Relaxed structures: ZrRuP

Films of ZrRuP with (10-10) faces were cut to different thicknesses. Each has the bulk's composition, and bare surfaces. Indices refer to the conventional cell of the ordered crystal (P-62m). The in-plane lattice was held at the bulk's, and all atoms relaxed.

ZrRuP (P-62m), relaxed in PBEsol (VASP):
{"group": "P-62m", "cell": {"a": 6.412, "c": 3.772}, "sites": [["P", "1a", 0, 0, 0], ["P", "2d", "1/3", "2/3", 0.5], ["Ru", "3g", 0, 0.2441, 0.5], ["Zr", "3f", 0, 0.5843, 0]]}

The (10-10) surface of ZrRuP (P-62m), 5.6 Å film, relaxed in PBEsol (VASP):
9
Lattice="6.4116 0 0 0 3.7722 0 0 0 17.6165" pbc="T T F"
Zr 1.883 0 6.647
P 6.369 1.886 6.906
Ru 3.96 1.886 7.451
P 3.331 0 8.808
Zr 5.917 0 8.808
Ru 1.592 1.886 8.808
Ru 3.96 1.886 10.166
P 6.369 1.886 10.71
Zr 1.883 0 10.969

The (10-10) surface of ZrRuP (P-62m), 11.1 Å film, relaxed in PBEsol (VASP):
18
Lattice="6.4116 0 0 0 3.7722 0 0 0 23.1691" pbc="T T F"
Zr 1.835 0 6.651
P 6.367 1.886 6.927
Ru 3.979 1.886 7.464
P 3.296 0 8.784
Zr 5.905 0 8.814
Ru 1.621 1.886 8.804
Ru 3.986 1.886 10.18
P 6.397 1.886 10.669
Zr 1.879 0 11.097
Zr 5.085 0 12.072
P 3.191 1.886 12.5
Ru 0.78 1.886 12.989
P 0.09 0 14.385
Zr 2.699 0 14.355
Ru 4.826 1.886 14.365
Ru 0.773 1.886 15.705
P 3.161 1.886 16.242
Zr 5.041 0 16.518

The (10-10) surface of ZrRuP (P-62m), 16.7 Å film, relaxed in PBEsol (VASP):
27
Lattice="6.4116 0 0 0 3.7722 0 0 0 28.7218" pbc="T T F"
Zr 1.842 0 6.661
P 6.369 1.886 6.924
Ru 3.982 1.886 7.468
P 3.296 0 8.801
Zr 5.903 0 8.808
Ru 1.621 1.886 8.805
Ru 3.986 1.886 10.183
P 6.4 1.886 10.667
Zr 1.878 0 11.107
Zr 5.072 0 12.058
P 3.2 1.886 12.514
Ru 0.782 1.886 13.004
P 0.002 0 14.361
Zr 2.664 0 14.361
Ru 4.846 1.886 14.361
Ru 0.782 1.886 15.718
P 3.2 1.886 16.207
Zr 5.072 0 16.664
Zr 1.878 0 17.615
P 6.4 1.886 18.055
Ru 3.986 1.886 18.539
P 3.296 0 19.921
Zr 5.903 0 19.914
Ru 1.621 1.886 19.917
Ru 3.982 1.886 21.254
P 6.369 1.886 21.798
Zr 1.842 0 22.061

The (10-10) surface of ZrRuP (P-62m), 22.2 Å film, relaxed in PBEsol (VASP):
36
Lattice="6.4116 0 0 0 3.7722 0 0 0 34.2744" pbc="T T F"
Zr 1.85 0 6.66
P 6.372 1.886 6.922
Ru 3.982 1.886 7.465
P 3.297 0 8.804
Zr 5.905 0 8.806
Ru 1.623 1.886 8.802
Ru 3.988 1.886 10.181
P 6.401 1.886 10.666
Zr 1.877 0 11.108
Zr 5.075 0 12.06
P 3.199 1.886 12.51
Ru 0.78 1.886 13.002
Zr 2.661 0 14.356
P 6.411 0 14.376
Ru 4.844 1.886 14.359
Ru 0.778 1.886 15.714
P 3.203 1.886 16.209
Zr 5.075 0 16.673
Zr 1.869 0 17.601
P 6.409 1.886 18.065
Ru 3.984 1.886 18.56
P 3.205 0 19.898
Zr 5.867 0 19.919
Ru 1.638 1.886 19.916
Ru 3.986 1.886 21.272
P 6.405 1.886 21.764
Zr 1.869 0 22.214
Zr 5.083 0 23.167
P 3.195 1.886 23.608
Ru 0.782 1.886 24.093
P 0.091 0 25.47
Zr 2.699 0 25.468
Ru 4.829 1.886 25.472
Ru 0.777 1.886 26.81
P 3.166 1.886 27.352
Zr 5.056 0 27.614
